Relaxed structures from a DFT study of F on O's site in ZrO2 (Pca21)

They can include metastable forms and reference structures, such as a clean host or a free molecule. Learned potentials proposed many of the starting structures, and made any amorphous part.

A periodic cell (FO63Zr32, charge +1), relaxed in r2SCAN:
96
Lattice="10.5722 0 0 5.2861 -10.1442 0 5.2861 0 -10.1948" pbc="T T T"
Zr 18.655 -6.262 -10.191
Zr 8.094 -1.19 -10.18
O 14.682 -9.971 -8.901
O 19.951 -9.938 -8.924
O 11.959 -5.301 -8.903
O 17.27 -5.256 -8.913
O 14.625 -4.894 -8.917
O 9.317 -4.835 -8.911
O 12.022 -0.184 -8.912
O 6.723 -0.095 -8.922
F 11.251 -7.928 -8.355
O 16.58 -7.941 -8.378
O 8.681 -7.251 -8.365
O 13.889 -7.284 -8.373
O 5.997 -2.854 -8.391
O 11.282 -2.901 -8.378
O 13.926 -2.188 -8.371
O 8.629 -2.159 -8.341
Zr 7.732 -3.862 -7.656
Zr 13.055 -3.893 -7.651
Zr 13.153 -9.01 -7.605
Zr 18.343 -8.95 -7.647
Zr 15.69 -6.255 -7.646
Zr 10.338 -6.122 -7.602
Zr 5.126 -1.17 -7.647
Zr 10.446 -1.204 -7.639
O 14.452 -9.973 -6.356
O 9.155 -9.948 -6.371
O 6.49 -5.255 -6.367
O 11.779 -5.239 -6.351
O 9.14 -4.869 -6.372
O 14.42 -4.893 -6.363
O 6.517 -0.178 -6.376
O 11.799 -0.176 -6.366
O 12.493 -7.944 -5.867
O 7.219 -7.947 -5.82
O 9.859 -7.254 -5.845
O 15.139 -7.282 -5.836
O 7.215 -2.887 -5.818
O 12.51 -2.869 -5.835
O 4.585 -2.185 -5.832
O 9.873 -2.187 -5.809
Zr 10.735 -8.954 -5.101
Zr 16.034 -8.961 -5.084
Zr 8.082 -6.258 -5.088
Zr 13.374 -6.261 -5.095
Zr 5.436 -3.888 -5.091
Zr 10.748 -3.869 -5.073
Zr 8.088 -1.203 -5.089
Zr 13.388 -1.181 -5.102
O 9.364 -9.956 -3.814
O 14.643 -9.966 -3.822
O 6.711 -5.265 -3.815
O 12.012 -5.256 -3.81
O 9.361 -4.891 -3.822
O 14.648 -4.896 -3.812
O 6.713 -0.186 -3.825
O 12.011 -0.186 -3.82
O 6.002 -7.967 -3.255
O 11.292 -7.946 -3.292
O 8.641 -7.267 -3.275
O 13.935 -7.276 -3.284
O 6.001 -2.884 -3.269
O 11.298 -2.888 -3.267
O 3.362 -2.199 -3.282
O 8.643 -2.203 -3.278
Zr 13.048 -8.962 -2.563
Zr 10.418 -6.253 -2.552
Zr 7.769 -3.9 -2.552
Zr 10.412 -1.198 -2.573
Zr 7.785 -8.966 -2.546
Zr 5.127 -6.265 -2.547
Zr 13.072 -3.893 -2.54
Zr 5.125 -1.188 -2.549
O 9.143 -9.966 -1.256
O 14.441 -9.963 -1.283
O 6.51 -5.267 -1.268
O 11.79 -5.261 -1.266
O 3.865 -4.906 -1.262
O 9.149 -4.889 -1.272
O 1.22 -0.215 -1.288
O 6.508 -0.192 -1.27
O 7.194 -7.97 -0.695
O 12.507 -7.955 -0.733
O 4.577 -7.277 -0.711
O 9.852 -7.274 -0.734
O 1.94 -2.888 -0.712
O 7.218 -2.891 -0.72
O 4.57 -2.198 -0.722
O 9.863 -2.189 -0.734
Zr 5.418 -9.023 -0.096
Zr 10.744 -8.964 -0.004
Zr 8.089 -6.265 -0.011
Zr 5.449 -3.894 -0.016
Zr 10.728 -3.892 -0.011
Zr 8.091 -1.198 -0.001

A periodic cell (FO63Zr32, charge +1), relaxed in r2SCAN:
96
Lattice="10.5722 0 0 5.2861 -10.1442 0 5.2861 0 -10.1948" pbc="T T T"
Zr 13.371 -6.248 -10.177
Zr 10.731 -3.876 -10.173
O 14.637 -9.956 -8.924
O 19.928 -9.953 -8.921
O 17.276 -5.264 -8.92
O 9.33 -4.888 -8.928
O 14.648 -4.872 -8.909
O 6.716 -0.185 -8.918
O 11.993 -0.192 -8.921
O 11.998 -5.255 -8.85
O 11.286 -7.959 -8.38
O 16.566 -7.959 -8.367
O 8.626 -7.273 -8.391
O 13.935 -7.267 -8.375
O 6.001 -2.872 -8.386
O 8.648 -2.196 -8.372
O 13.937 -2.178 -8.396
O 11.29 -2.881 -8.35
Zr 13.06 -8.958 -7.653
Zr 10.319 -6.313 -7.711
Zr 13.104 -3.827 -7.674
Zr 5.144 -1.168 -7.659
Zr 10.404 -1.171 -7.664
Zr 18.328 -8.983 -7.646
Zr 15.693 -6.257 -7.645
Zr 7.758 -3.885 -7.65
O 9.146 -9.973 -6.37
O 14.431 -9.951 -6.372
O 6.492 -5.253 -6.359
F 11.751 -5.304 -6.35
O 9.168 -4.876 -6.368
O 14.37 -4.932 -6.355
O 6.497 -0.174 -6.365
O 11.8 -0.208 -6.372
O 9.862 -7.258 -5.864
O 4.553 -2.225 -5.861
O 7.231 -7.961 -5.825
O 12.503 -7.931 -5.83
O 15.176 -7.279 -5.808
O 7.217 -2.874 -5.827
O 12.484 -2.942 -5.821
O 9.863 -2.158 -5.813
Zr 10.724 -8.954 -5.104
Zr 16.038 -8.981 -5.097
Zr 8.091 -6.254 -5.101
Zr 5.445 -3.889 -5.088
Zr 8.075 -1.171 -5.102
Zr 13.381 -1.207 -5.108
Zr 13.447 -6.328 -5.019
Zr 10.678 -3.802 -5.023
O 12.011 -5.244 -3.866
O 9.355 -9.976 -3.831
O 14.634 -9.953 -3.821
O 6.735 -5.26 -3.799
O 9.356 -4.89 -3.804
O 14.681 -4.908 -3.799
O 6.704 -0.185 -3.821
O 12.003 -0.199 -3.822
O 6.006 -7.962 -3.272
O 11.3 -7.94 -3.297
O 8.66 -7.28 -3.302
O 6.003 -2.877 -3.28
O 11.272 -2.874 -3.26
O 3.36 -2.212 -3.296
O 8.652 -2.2 -3.292
O 13.957 -7.271 -3.237
Zr 7.775 -8.964 -2.557
Zr 10.41 -6.261 -2.553
Zr 13.069 -3.903 -2.562
Zr 5.123 -1.186 -2.552
Zr 13.041 -8.974 -2.55
Zr 5.169 -6.26 -2.518
Zr 7.771 -3.879 -2.535
Zr 10.407 -1.158 -2.546
O 9.144 -9.963 -1.276
O 14.437 -9.947 -1.277
O 11.792 -5.258 -1.291
O 3.86 -4.882 -1.274
O 9.145 -4.886 -1.261
O 1.22 -0.183 -1.271
O 6.503 -0.181 -1.276
O 6.505 -5.245 -1.233
O 12.497 -7.951 -0.737
O 7.218 -7.938 -0.738
O 9.856 -7.26 -0.733
O 4.582 -7.247 -0.695
O 1.935 -2.885 -0.738
O 7.216 -2.872 -0.715
O 4.577 -2.191 -0.725
O 9.856 -2.184 -0.736
Zr 5.454 -8.958 -0.011
Zr 10.725 -8.952 -0.003
Zr 13.356 -6.243 -0.031
Zr 10.736 -3.882 -0.014
Zr 2.802 -1.19 -0.007
Zr 8.09 -1.166 -0.021

A periodic cell (FO63Zr32, charge -1), relaxed in r2SCAN:
96
Lattice="10.5722 0 0 5.2861 -10.1442 0 5.2861 0 -10.1948" pbc="T T T"
Zr 13.401 -6.228 -10.168
Zr 18.657 -6.236 -10.186
O 19.936 -9.962 -8.913
O 14.622 -9.927 -8.948
O 12.015 -5.236 -8.858
O 17.319 -5.242 -8.875
O 9.376 -4.876 -8.92
O 14.663 -4.864 -8.897
O 6.716 -0.18 -8.919
O 12.001 -0.17 -8.942
O 8.618 -2.173 -8.5
O 11.282 -7.954 -8.356
O 16.56 -7.942 -8.366
O 8.644 -7.297 -8.395
O 13.929 -7.253 -8.362
O 5.98 -2.872 -8.352
O 11.32 -2.851 -8.434
O 13.912 -2.182 -8.363
Zr 18.325 -8.99 -7.653
Zr 13.047 -8.944 -7.653
Zr 10.312 -6.282 -7.659
Zr 10.368 -1.188 -7.733
Zr 15.698 -6.244 -7.621
Zr 7.805 -3.815 -7.593
Zr 13.054 -3.828 -7.628
Zr 5.134 -1.177 -7.643
O 9.13 -9.97 -6.369
O 14.47 -9.95 -6.388
F 11.796 -5.376 -6.37
O 9.05 -5.017 -6.417
O 6.509 -0.177 -6.374
O 11.778 -0.239 -6.394
O 6.442 -5.238 -6.335
O 14.35 -4.909 -6.336
O 9.615 -2.371 -6.206
O 4.497 -2.221 -5.851
O 7.204 -7.97 -5.849
O 12.519 -7.956 -5.804
O 9.858 -7.303 -5.844
O 15.149 -7.273 -5.786
O 12.386 -2.919 -5.779
O 7.14 -2.846 -5.816
Zr 10.73 -8.978 -5.105
Zr 16.025 -9.013 -5.101
Zr 8.072 -6.273 -5.105
Zr 5.422 -3.877 -5.09
Zr 8.172 -1.167 -5.108
Zr 13.332 -1.196 -5.097
Zr 13.399 -6.297 -5.008
Zr 10.577 -3.417 -4.733
O 9.362 -9.967 -3.833
O 14.541 -9.821 -3.8
O 6.704 -5.279 -3.805
O 11.982 -5.191 -3.846
O 9.325 -4.904 -3.822
O 14.667 -4.897 -3.79
O 6.699 -0.218 -3.82
O 12.049 -0.106 -3.79
O 8.737 -2.332 -3.427
O 5.997 -7.944 -3.262
O 11.294 -7.933 -3.295
O 8.664 -7.259 -3.284
O 6.005 -2.891 -3.274
O 3.341 -2.201 -3.284
O 13.909 -7.213 -3.196
O 11.313 -2.942 -2.892
Zr 10.428 -6.218 -2.582
Zr 7.768 -3.927 -2.564
Zr 5.131 -1.185 -2.572
Zr 10.422 -1.116 -2.62
Zr 13.025 -8.965 -2.543
Zr 7.796 -8.92 -2.529
Zr 5.15 -6.269 -2.522
Zr 13.099 -3.922 -2.512
O 9.18 -9.94 -1.294
O 14.438 -9.947 -1.276
O 11.827 -5.302 -1.252
O 9.178 -4.867 -1.264
O 1.245 -0.168 -1.272
O 6.511 -0.177 -1.285
O 6.533 -5.262 -1.24
O 3.898 -4.89 -1.246
O 7.235 -2.861 -0.774
O 4.598 -2.184 -0.758
O 12.51 -7.951 -0.704
O 7.233 -7.929 -0.7
O 4.595 -7.255 -0.688
O 9.863 -7.25 -0.741
O 9.861 -2.167 -0.696
O 2.004 -2.935 -0.633
Zr 2.797 -1.168 -0.052
Zr 5.457 -8.964 0.001
Zr 10.74 -8.937 -0.015
Zr 5.464 -3.875 -0.004
Zr 10.769 -3.855 -0.01
Zr 8.111 -1.185 -0.021

A periodic cell (FO127Zr64, charge +1), relaxed in r2SCAN:
192
Lattice="0 10.1442 10.1948 0 10.1442 -10.1948 -10.5722 10.1442 0" pbc="T T T"
O -1.196 10.357 -8.92
O -3.87 15.027 -8.915
O -6.51 15.414 -8.912
O -1.893 13.039 -8.365
O -7.231 18.121 -8.35
Zr -0.162 8.967 -7.643
Zr -2.806 11.341 -7.646
Zr -5.451 14.04 -7.645
Zr -8.095 16.406 -7.646
O -1.424 10.343 -6.369
O -4.07 15.038 -6.361
O -6.718 15.408 -6.365
O -9.349 20.116 -6.372
O -8.66 22.498 -5.865
O -0.708 7.966 -5.824
O -3.356 12.34 -5.821
O -5.998 13.032 -5.816
O -0.719 13.037 -5.844
O -8.644 17.408 -5.816
O -3.362 17.417 -5.828
O -5.997 18.096 -5.813
Zr -2.485 8.966 -5.098
Zr -5.129 11.332 -5.095
Zr -7.772 14.038 -5.096
Zr -2.496 14.026 -5.082
Zr -10.42 16.405 -5.096
Zr -5.13 16.399 -5.089
Zr -7.772 19.085 -5.077
Zr -10.415 21.485 -5.095
O -1.218 5.263 -3.811
O -3.864 9.96 -3.815
O -6.506 10.338 -3.807
O -1.219 10.337 -3.82
O -9.156 15.028 -3.814
O -3.863 15.031 -3.812
O -6.509 15.404 -3.813
O -1.218 15.403 -3.821
O -9.149 20.111 -3.82
O -3.86 20.105 -3.813
O -6.501 20.474 -3.812
O -9.14 25.182 -3.808
O -1.936 7.956 -3.275
O -4.581 12.341 -3.27
O -7.231 13.031 -3.261
O -1.933 13.026 -3.276
O -9.863 17.412 -3.268
O -4.579 17.41 -3.268
O -7.225 18.099 -3.262
O -1.934 18.093 -3.282
O -9.857 22.492 -3.288
O -7.215 23.166 -3.285
Zr -0.168 8.968 -2.553
Zr -2.808 11.329 -2.551
Zr -0.165 3.888 -2.547
Zr -2.806 6.26 -2.549
Zr -5.453 8.961 -2.545
Zr -8.087 11.329 -2.55
Zr -5.453 14.037 -2.546
Zr -0.159 14.037 -2.548
Zr -8.094 16.396 -2.548
Zr -2.812 16.4 -2.547
Zr -5.447 19.106 -2.543
Zr -8.088 21.475 -2.549
O -1.426 5.251 -1.261
O -4.074 9.962 -1.265
O -6.724 10.332 -1.252
O -1.43 10.335 -1.27
O -9.357 15.03 -1.264
O -4.076 15.033 -1.264
O -6.717 15.406 -1.266
O -1.428 15.409 -1.268
O -9.357 20.104 -1.269
O -4.066 20.106 -1.267
O -6.713 20.479 -1.263
O -9.359 25.181 -1.264
O -0.705 2.876 -0.703
O -3.355 7.263 -0.718
O -6.002 7.956 -0.715
O -0.714 7.955 -0.724
O -8.668 12.323 -0.692
O -3.361 12.341 -0.722
O -6.015 13.025 -0.72
O -0.716 13.031 -0.726
O -8.642 17.403 -0.712
O -3.357 17.41 -0.719
O -5.999 18.101 -0.719
O -0.713 18.107 -0.728
O -8.643 22.486 -0.729
O -3.347 22.48 -0.722
O -5.997 23.171 -0.724
O -8.634 27.555 -0.718
Zr -10.444 11.271 -0.094
Zr -2.488 3.887 -0.002
Zr -5.129 6.248 -0.012
Zr -7.769 8.956 0.013
Zr -2.483 8.967 -0.003
Zr -5.124 11.333 0
Zr -7.778 14.032 -0.009
Zr -2.488 14.039 0.001
Zr -10.413 16.411 -0.011
Zr -5.135 16.4 0
Zr -7.767 19.107 0.003
Zr -2.49 19.097 0.003
Zr -10.414 21.478 -0.003
Zr -5.124 21.476 0.002
Zr -7.772 24.179 0.003
Zr -10.41 26.554 -0.002
O -1.254 5.307 1.287
O -3.855 9.963 1.283
O -9.141 10.053 1.274
O -6.482 10.325 1.299
O -1.215 10.34 1.279
O -9.193 14.991 1.297
O -3.872 15.035 1.283
O -6.529 15.395 1.281
O -1.22 15.416 1.282
O -9.147 20.106 1.282
O -3.851 20.111 1.284
O -6.499 20.478 1.285
O -9.151 25.185 1.284
O -4.59 7.263 1.817
O -1.946 7.976 1.837
O -4.594 12.339 1.83
F -9.897 12.359 1.847
O -7.273 13.012 1.826
O -1.94 13.036 1.828
O -9.874 17.397 1.83
O -4.582 17.41 1.824
O -7.226 18.097 1.832
O -1.938 18.114 1.829
O -9.863 22.488 1.824
O -4.563 22.493 1.823
O -7.218 23.174 1.826
O -9.854 27.585 1.809
Zr -2.838 6.284 2.536
Zr -0.164 8.968 2.546
Zr -2.807 11.338 2.549
Zr -0.165 14.041 2.55
Zr -8.102 16.404 2.55
Zr -2.811 16.405 2.55
Zr -0.234 4.019 2.59
Zr -5.43 8.953 2.558
Zr -8.004 11.287 2.593
Zr -5.461 14.035 2.551
Zr -5.448 19.109 2.552
Zr -8.093 21.476 2.551
O -1.43 5.274 3.824
O -4.071 9.966 3.835
O -6.705 10.32 3.844
O -1.427 10.341 3.826
O -4.085 15.033 3.827
O -9.375 15.053 3.846
O -6.728 15.4 3.833
O -1.434 15.411 3.833
O -9.36 20.111 3.828
O -4.068 20.112 3.828
O -6.713 20.482 3.834
O -9.361 25.184 3.83
O -0.709 7.964 4.381
O -3.355 12.341 4.38
O -6.017 13.01 4.358
O -0.71 13.034 4.379
O -8.637 17.419 4.374
O -3.355 17.412 4.375
O -5.993 18.104 4.377
O -8.643 22.485 4.379
Zr -2.485 8.97 5.089
Zr -5.118 11.336 5.106
Zr -7.778 14.034 5.1
Zr -2.485 14.041 5.098
Zr -10.403 16.428 5.122
Zr -5.126 16.406 5.101
Zr -7.766 19.113 5.096
Zr -10.414 21.479 5.099
O -1.225 10.333 6.374
O -3.861 15.034 6.379
O -6.502 15.403 6.379
O -9.147 20.105 6.374
O -4.574 12.338 6.922
O -1.935 13.031 6.927
O -9.857 17.407 6.929
O -4.581 17.408 6.932
O -7.222 18.1 6.923
O -9.872 22.468 6.948
Zr -0.171 8.951 7.621
Zr -2.811 11.339 7.639
Zr -5.448 14.036 7.645
Zr -8.081 16.402 7.653
O -1.419 10.333 8.916
O -4.069 15.028 8.925
O -6.71 15.4 8.927
O -9.36 20.079 8.909

A periodic cell (FO63Zr32, charge +1), relaxed in HSE06:
96
Lattice="10.5722 0 0 5.2861 -10.1442 0 5.2861 0 -10.1948" pbc="T T T"
Zr 16.033 -8.961 -10.19
Zr 18.657 -6.265 -10.184
Zr 8.101 -1.194 -10.174
Zr 13.381 -1.202 -10.187
O 14.692 -9.983 -8.899
O 19.968 -9.952 -8.922
O 11.97 -5.29 -8.898
O 17.281 -5.242 -8.912
O 9.33 -4.851 -8.908
O 14.637 -4.906 -8.914
O 12.036 -0.169 -8.911
O 6.739 -0.08 -8.924
F 11.258 -7.915 -8.364
O 16.587 -7.926 -8.39
O 8.687 -7.263 -8.378
O 13.895 -7.3 -8.386
O 11.29 -2.886 -8.389
O 6.007 -2.839 -8.402
O 8.636 -2.174 -8.355
O 13.933 -2.201 -8.382
Zr 13.153 -9.009 -7.593
Zr 18.338 -8.944 -7.636
Zr 15.686 -6.258 -7.635
Zr 10.332 -6.126 -7.59
Zr 7.728 -3.859 -7.647
Zr 13.051 -3.888 -7.64
Zr 5.12 -1.177 -7.634
Zr 10.439 -1.207 -7.631
O 9.142 -9.961 -6.37
O 14.439 -9.987 -6.353
O 6.476 -5.241 -6.365
O 11.763 -5.224 -6.35
O 9.126 -4.886 -6.371
O 14.405 -4.907 -6.361
O 6.504 -0.166 -6.377
O 11.785 -0.162 -6.366
O 12.486 -7.931 -5.878
O 9.852 -7.266 -5.854
O 7.211 -7.932 -5.831
O 15.13 -7.297 -5.848
O 7.208 -2.873 -5.83
O 12.5 -2.854 -5.846
O 4.576 -2.2 -5.842
O 9.865 -2.202 -5.821
Zr 10.74 -8.951 -5.093
Zr 16.038 -8.956 -5.075
Zr 8.086 -6.264 -5.077
Zr 13.378 -6.267 -5.086
Zr 5.442 -3.884 -5.082
Zr 10.752 -3.865 -5.061
Zr 8.093 -1.208 -5.078
Zr 13.391 -1.185 -5.093
O 9.377 -9.97 -3.813
O 14.658 -9.981 -3.819
O 6.725 -5.251 -3.813
O 12.025 -5.244 -3.808
O 9.373 -4.907 -3.82
O 14.661 -4.909 -3.811
O 6.727 -0.172 -3.824
O 12.023 -0.173 -3.819
O 6.01 -7.951 -3.267
O 11.302 -7.932 -3.304
O 8.649 -7.282 -3.286
O 13.944 -7.29 -3.295
O 6.01 -2.871 -3.28
O 11.305 -2.873 -3.278
O 3.371 -2.213 -3.294
O 8.652 -2.218 -3.288
Zr 13.046 -8.958 -2.553
Zr 10.407 -1.204 -2.562
Zr 7.78 -8.962 -2.539
Zr 5.123 -6.267 -2.537
Zr 10.414 -6.258 -2.541
Zr 7.765 -3.895 -2.542
Zr 13.066 -3.888 -2.531
Zr 5.122 -1.193 -2.541
O 9.131 -9.978 -1.257
O 14.431 -9.973 -1.278
O 6.497 -5.254 -1.266
O 11.776 -5.247 -1.265
O 3.852 -4.918 -1.261
O 9.138 -4.902 -1.271
O 1.206 -0.201 -1.287
O 6.495 -0.178 -1.27
O 7.186 -7.956 -0.706
O 12.498 -7.94 -0.744
O 4.571 -7.291 -0.722
O 9.844 -7.288 -0.743
O 1.933 -2.873 -0.723
O 7.211 -2.877 -0.729
O 4.564 -2.212 -0.734
O 9.854 -2.203 -0.743
Zr 5.42 -9.024 -0.095
Zr 8.096 -6.266 -0.003
Zr 5.454 -3.89 -0.006
Zr 10.733 -3.888 -0.002

A periodic cell (FO63Zr32, net moment 1 μB), relaxed in HSE06:
96
Lattice="10.5722 0 0 5.2861 -10.1442 0 5.2861 0 -10.1948" pbc="T T T"
Zr 13.363 -6.262 -10.19
Zr 10.737 -3.909 -10.188
Zr 16.019 -3.894 -10.193
Zr 8.1 -1.204 -10.157
Zr 13.38 -1.216 -10.184
O 14.69 -9.985 -8.896
O 19.983 -9.999 -8.927
O 11.983 -5.25 -8.925
O 17.275 -5.272 -8.919
O 9.3 -4.851 -8.912
O 14.646 -4.917 -8.912
O 12.037 -0.174 -8.918
O 6.745 -0.089 -8.921
O 8.685 -7.363 -8.494
F 11.259 -7.919 -8.372
O 16.568 -7.941 -8.399
O 13.89 -7.291 -8.379
O 6.02 -2.857 -8.402
O 11.288 -2.878 -8.387
O 13.942 -2.221 -8.388
O 8.641 -2.179 -8.341
Zr 13.142 -9 -7.599
Zr 18.337 -8.955 -7.645
Zr 15.697 -6.263 -7.64
Zr 7.753 -3.907 -7.639
Zr 13.044 -3.907 -7.646
Zr 5.133 -1.196 -7.636
Zr 10.435 -1.211 -7.619
Zr 10.249 -6.149 -7.524
O 9.147 -9.954 -6.37
O 14.438 -9.964 -6.355
O 6.486 -5.223 -6.377
O 14.43 -4.892 -6.367
O 6.507 -0.168 -6.38
O 11.789 -0.164 -6.366
O 11.811 -5.231 -6.341
O 9.202 -4.716 -6.266
O 7.195 -7.926 -5.864
O 12.483 -7.937 -5.872
O 12.506 -2.84 -5.855
O 9.849 -7.265 -5.813
O 15.129 -7.283 -5.847
O 7.2 -2.853 -5.828
O 4.576 -2.189 -5.836
O 9.893 -2.144 -5.785
Zr 10.745 -8.967 -5.088
Zr 16.046 -8.948 -5.085
Zr 13.372 -6.253 -5.106
Zr 8.112 -6.235 -5.12
Zr 5.449 -3.878 -5.086
Zr 10.769 -3.868 -5.068
Zr 8.104 -1.207 -5.082
Zr 13.387 -1.178 -5.094
O 9.379 -9.972 -3.806
O 14.66 -9.97 -3.815
O 6.715 -5.239 -3.828
O 12.022 -5.244 -3.803
O 9.379 -4.9 -3.783
O 14.65 -4.899 -3.822
O 6.728 -0.171 -3.826
O 12.027 -0.166 -3.817
O 6.011 -7.947 -3.282
O 11.297 -7.937 -3.305
O 8.644 -7.284 -3.279
O 13.936 -7.285 -3.307
O 6.005 -2.868 -3.277
O 11.31 -2.865 -3.265
O 3.366 -2.211 -3.291
O 8.645 -2.211 -3.28
Zr 13.046 -8.954 -2.559
Zr 5.123 -6.261 -2.563
Zr 10.406 -1.2 -2.564
Zr 7.779 -8.949 -2.534
Zr 10.4 -6.266 -2.538
Zr 7.766 -3.905 -2.548
Zr 13.062 -3.889 -2.53
Zr 5.118 -1.199 -2.532
O 9.121 -9.985 -1.25
O 14.42 -9.976 -1.271
O 6.49 -5.259 -1.279
O 11.768 -5.244 -1.269
O 3.854 -4.921 -1.27
O 9.128 -4.903 -1.253
O 1.19 -0.196 -1.281
O 6.491 -0.183 -1.273
O 12.477 -7.94 -0.771
O 4.569 -7.302 -0.771
O 7.181 -7.959 -0.703
O 9.835 -7.293 -0.739
O 1.935 -2.877 -0.719
O 7.207 -2.881 -0.736
O 4.563 -2.216 -0.727
O 9.855 -2.211 -0.748
Zr 5.407 -9.017 -0.082
Zr 10.738 -8.968 0
Zr 13.375 -6.281 -0.004

A periodic cell (FO63Zr32, charge +1), relaxed in DD-RSH-CAM:
96
Lattice="10.5722 0 0 5.2861 -10.1442 0 5.2861 0 -10.1948" pbc="T T T"
Zr 16.027 -8.956 -10.173
Zr 13.383 -6.269 -10.184
Zr 18.652 -6.27 -10.167
Zr 10.737 -3.884 -10.186
Zr 16.017 -3.881 -10.181
Zr 8.102 -1.201 -10.159
Zr 13.379 -1.207 -10.171
O 14.715 -10 -8.888
O 19.995 -9.973 -8.912
O 11.996 -5.274 -8.889
O 17.308 -5.222 -8.905
O 9.358 -4.873 -8.898
O 14.662 -4.924 -8.905
O 6.768 -0.059 -8.921
O 12.064 -0.147 -8.904
F 11.269 -7.892 -8.394
O 16.602 -7.903 -8.413
O 8.702 -7.284 -8.401
O 13.908 -7.322 -8.409
O 11.308 -2.863 -8.412
O 6.026 -2.815 -8.424
O 8.653 -2.198 -8.378
O 13.949 -2.225 -8.405
Zr 13.152 -9.004 -7.575
Zr 18.341 -8.937 -7.619
Zr 15.689 -6.262 -7.621
Zr 10.334 -6.136 -7.572
Zr 7.733 -3.856 -7.634
Zr 13.051 -3.883 -7.625
Zr 5.123 -1.183 -7.616
Zr 10.442 -1.21 -7.616
O 9.114 -9.982 -6.362
O 6.449 -5.22 -6.357
O 9.1 -4.914 -6.368
O 14.376 -4.928 -6.353
O 6.48 -0.149 -6.369
O 11.759 -0.142 -6.357
O 14.411 -10.007 -6.345
O 11.735 -5.203 -6.341
O 7.193 -7.909 -5.852
O 12.471 -7.909 -5.901
O 9.835 -7.289 -5.875
O 15.113 -7.321 -5.874
O 7.192 -2.85 -5.854
O 12.482 -2.831 -5.869
O 4.558 -2.224 -5.864
O 9.848 -2.225 -5.845
Zr 16.035 -8.951 -5.06
Zr 10.739 -8.947 -5.082
Zr 8.085 -6.271 -5.059
Zr 13.376 -6.275 -5.069
Zr 5.439 -3.879 -5.066
Zr 8.093 -1.215 -5.06
Zr 13.389 -1.191 -5.076
Zr 10.745 -3.859 -5.046
O 9.404 -9.989 -3.806
O 14.686 -10.001 -3.81
O 6.754 -5.23 -3.806
O 12.053 -5.222 -3.803
O 9.399 -4.926 -3.811
O 14.686 -4.928 -3.803
O 6.757 -0.151 -3.817
O 12.051 -0.152 -3.811
O 6.027 -7.927 -3.29
O 11.319 -7.91 -3.329
O 8.667 -7.305 -3.307
O 13.962 -7.313 -3.316
O 6.027 -2.846 -3.304
O 11.322 -2.848 -3.302
O 3.388 -2.236 -3.316
O 8.67 -2.241 -3.31
Zr 7.784 -8.956 -2.526
Zr 13.049 -8.953 -2.538
Zr 5.127 -6.269 -2.525
Zr 10.419 -6.264 -2.528
Zr 7.766 -3.888 -2.527
Zr 13.068 -3.881 -2.517
Zr 5.126 -1.196 -2.527
Zr 10.408 -1.209 -2.545
O 14.408 -9.989 -1.265
O 6.472 -5.235 -1.257
O 11.75 -5.226 -1.258
O 3.824 -4.939 -1.253
O 9.112 -4.921 -1.265
O 1.178 -0.178 -1.279
O 6.47 -0.157 -1.26
O 9.102 -9.998 -1.25
O 12.48 -7.917 -0.766
O 9.827 -7.311 -0.768
O 7.195 -2.854 -0.751
O 4.548 -2.235 -0.759
O 9.838 -2.226 -0.765
O 7.167 -7.935 -0.726
O 4.555 -7.314 -0.747
O 1.917 -2.849 -0.747
Zr 5.412 -9.024 -0.081

A periodic cell (FO63Zr32, net moment 1 μB), relaxed in DD-RSH-CAM:
96
Lattice="10.5722 0 0 5.2861 -10.1442 0 5.2861 0 -10.1948" pbc="T T T"
Zr 16.019 -8.962 -10.18
Zr 13.362 -6.266 -10.178
Zr 18.656 -6.287 -10.184
Zr 10.734 -3.903 -10.173
Zr 16.016 -3.887 -10.178
Zr 13.378 -1.223 -10.168
Zr 8.099 -1.208 -10.143
O 14.714 -10.003 -8.886
O 20.01 -10.021 -8.918
O 17.299 -5.251 -8.912
O 12.016 -5.224 -8.925
O 9.32 -4.868 -8.904
O 14.673 -4.936 -8.905
O 12.064 -0.153 -8.912
O 6.773 -0.07 -8.919
O 8.693 -7.388 -8.514
F 11.27 -7.904 -8.402
O 16.583 -7.919 -8.421
O 13.903 -7.311 -8.403
O 11.304 -2.854 -8.409
O 6.038 -2.836 -8.422
O 8.658 -2.2 -8.364
O 13.958 -2.244 -8.41
Zr 13.142 -8.993 -7.586
Zr 18.337 -8.95 -7.628
Zr 15.701 -6.268 -7.627
Zr 7.763 -3.902 -7.628
Zr 13.046 -3.902 -7.63
Zr 5.136 -1.206 -7.62
Zr 10.439 -1.216 -7.604
Zr 10.251 -6.164 -7.51
O 9.122 -9.976 -6.361
O 6.471 -5.207 -6.372
O 14.408 -4.912 -6.361
O 6.482 -0.149 -6.374
O 11.762 -0.143 -6.357
O 14.41 -9.983 -6.347
O 11.791 -5.208 -6.327
O 9.18 -4.736 -6.247
O 7.178 -7.905 -5.881
O 12.466 -7.916 -5.895
O 15.113 -7.306 -5.872
O 7.188 -2.832 -5.854
O 12.488 -2.818 -5.877
O 4.56 -2.213 -5.857
O 9.827 -7.29 -5.82
O 9.877 -2.165 -5.809
Zr 10.743 -8.964 -5.073
Zr 16.04 -8.943 -5.071
Zr 13.368 -6.256 -5.096
Zr 8.109 -6.244 -5.101
Zr 5.45 -3.874 -5.074
Zr 10.76 -3.866 -5.059
Zr 8.103 -1.215 -5.068
Zr 13.383 -1.186 -5.079
O 9.405 -9.993 -3.798
O 14.686 -9.992 -3.805
O 6.742 -5.22 -3.821
O 12.048 -5.223 -3.796
O 9.404 -4.92 -3.772
O 14.677 -4.919 -3.816
O 6.758 -0.15 -3.819
O 12.054 -0.144 -3.81
O 6.025 -7.923 -3.305
O 11.313 -7.915 -3.327
O 8.657 -7.303 -3.298
O 13.95 -7.306 -3.332
O 6.023 -2.845 -3.303
O 11.325 -2.841 -3.291
O 3.383 -2.233 -3.313
O 8.662 -2.233 -3.301
Zr 7.779 -8.941 -2.519
Zr 13.051 -8.945 -2.543
Zr 5.124 -6.267 -2.548
Zr 10.405 -6.272 -2.523
Zr 7.769 -3.9 -2.532
Zr 13.063 -3.881 -2.517
Zr 5.122 -1.205 -2.517
Zr 10.409 -1.208 -2.549
O 14.398 -9.992 -1.257
O 6.464 -5.238 -1.273
O 11.742 -5.222 -1.261
O 3.827 -4.941 -1.264
O 1.161 -0.174 -1.276
O 6.465 -0.162 -1.265
O 9.095 -10.003 -1.244
O 9.103 -4.922 -1.245
O 12.459 -7.916 -0.792
O 4.551 -7.324 -0.794
O 9.819 -7.315 -0.762
O 7.191 -2.857 -0.76
O 9.838 -2.232 -0.769
O 7.163 -7.937 -0.723
O 1.919 -2.853 -0.742
O 4.547 -2.238 -0.749
Zr 5.401 -9.014 -0.07
